Relaxed structures: Si2GeSn

One point defect at a time was put into strained Si2GeSn: Si vacancy (next to 2 Ge and 2 Si); Sn vacancy. The perfect cell has 32 atoms. Its lattice was held, and the atoms relaxed.

Si2GeSn (Pmm2), under +1.5% of biaxial strain in the (001) plane ({001} on the underlying tetragonal axes), relaxed in PBEsol (GPAW):
{"group": "Pmm2", "cell": {"a": 4.117, "b": 4.142, "c": 5.709}, "sites": [["Ge", "1a", 0, 0, 0.4754], ["Si", "1b", 0, 0.5, 0.2452], ["Si", "1d", 0.5, 0.5, 0.0239], ["Sn", "1c", 0.5, 0, 0.7555]]}

Si2GeSn (Pmm2), under +1.5% of biaxial strain in the (001) plane ({001} on the underlying tetragonal axes), relaxed in LDA (CP2K):
{"group": "Pmm2", "cell": {"a": 4.117, "b": 4.142, "c": 5.578}, "sites": [["Ge", "1a", 0, 0, 0.4765], ["Si", "1b", 0, 0.5, 0.2459], ["Si", "1d", 0.5, 0.5, 0.0227], ["Sn", "1c", 0.5, 0, 0.7549]]}

A neutral Si vacancy (next to 2 Ge and 2 Si) in Si2GeSn (Pmm2), under +1.5% of biaxial strain in the (001) plane ({001} on the underlying tetragonal axes), 32-atom cell, relaxed in PBEsol (GPAW):
{"group": "Fmm2", "cell": {"a": 16.468, "b": 16.57, "c": 11.418}, "sites": [["Ge", "8c", 0, 0.1083, 0.3251], ["Ge", "8c", 0, 0.1242, 0.868], ["Ge", "16e", 0.2492, 0.1241, 0.8659], ["Si", "4a", 0, 0, 0.7488], ["Si", "8b", 0.25, 0.25, 0.2476], ["Si", "8c", 0, 0.2499, 0.7516], ["Si", "8d", 0.1196, 0, 0.1622], ["Si", "8d", 0.1225, 0, 0.6324], ["Si", "8d", 0.247, 0, 0.7477], ["Si", "16e", 0.123, 0.2475, 0.636], ["Sn", "16e", 0.1168, 0.1241, 0.493], ["Sn", "16e", 0.1242, 0.1208, 0.0137]]}

A neutral Si vacancy (next to 2 Ge and 2 Si) in Si2GeSn (Pmm2), under +1.5% of biaxial strain in the (001) plane ({001} on the underlying tetragonal axes), 32-atom cell, relaxed in LDA (CP2K):
{"group": "Fmm2", "cell": {"a": 16.468, "b": 16.57, "c": 11.156}, "sites": [["Ge", "8c", 0, 0.114, 0.3316], ["Ge", "8c", 0, 0.1234, 0.8682], ["Ge", "16e", 0.2492, 0.1241, 0.8665], ["Si", "4a", 0, 0, 0.749], ["Si", "8b", 0.25, 0.25, 0.2483], ["Si", "8c", 0, 0.2482, 0.7518], ["Si", "8d", 0.1219, 0, 0.632], ["Si", "8d", 0.1255, 0, 0.1547], ["Si", "8d", 0.2453, 0, 0.7487], ["Si", "16e", 0.1233, 0.2474, 0.636], ["Sn", "16e", 0.1187, 0.124, 0.4939], ["Sn", "16e", 0.124, 0.1226, 0.0119]]}

A neutral Sn vacancy in Si2GeSn (Pmm2), under +1.5% of biaxial strain in the (001) plane ({001} on the underlying tetragonal axes), 32-atom cell, relaxed in PBEsol (GPAW):
{"group": "Fmm2", "cell": {"a": 16.468, "b": 16.57, "c": 11.418}, "sites": [["Ge", "8d", 0.0903, 0, 0.3581], ["Ge", "8d", 0.1362, 0, 0.8734], ["Ge", "16e", 0.1226, 0.2472, 0.3613], ["Si", "8c", 0, 0.09, 0.643], ["Si", "8c", 0, 0.1356, 0.1265], ["Si", "16e", 0.1223, 0.1242, 0.2414], ["Si", "16e", 0.1239, 0.1217, 0.753], ["Si", "16e", 0.2468, 0.1235, 0.6377], ["Sn", "4a", 0, 0, 0.0025], ["Sn", "8b", 0.25, 0.25, 0.0022], ["Sn", "8c", 0, 0.2263, 0.5063], ["Sn", "8d", 0.2268, 0, 0.5011]]}

A neutral Sn vacancy in Si2GeSn (Pmm2), under +1.5% of biaxial strain in the (001) plane ({001} on the underlying tetragonal axes), 32-atom cell, relaxed in LDA (CP2K):
{"group": "Fmm2", "cell": {"a": 16.468, "b": 16.57, "c": 11.156}, "sites": [["Ge", "8d", 0.0953, 0, 0.3621], ["Ge", "8d", 0.1334, 0, 0.8706], ["Ge", "16e", 0.1231, 0.2479, 0.3623], ["Si", "8c", 0, 0.0985, 0.6387], ["Si", "8c", 0, 0.1327, 0.1287], ["Si", "16e", 0.1227, 0.1243, 0.244], ["Si", "16e", 0.1241, 0.1225, 0.7512], ["Si", "16e", 0.2479, 0.1235, 0.6372], ["Sn", "4a", 0, 0, 0.0024], ["Sn", "8b", 0.25, 0.25, 0.0022], ["Sn", "8c", 0, 0.2327, 0.505], ["Sn", "8d", 0.2319, 0, 0.5007]]}
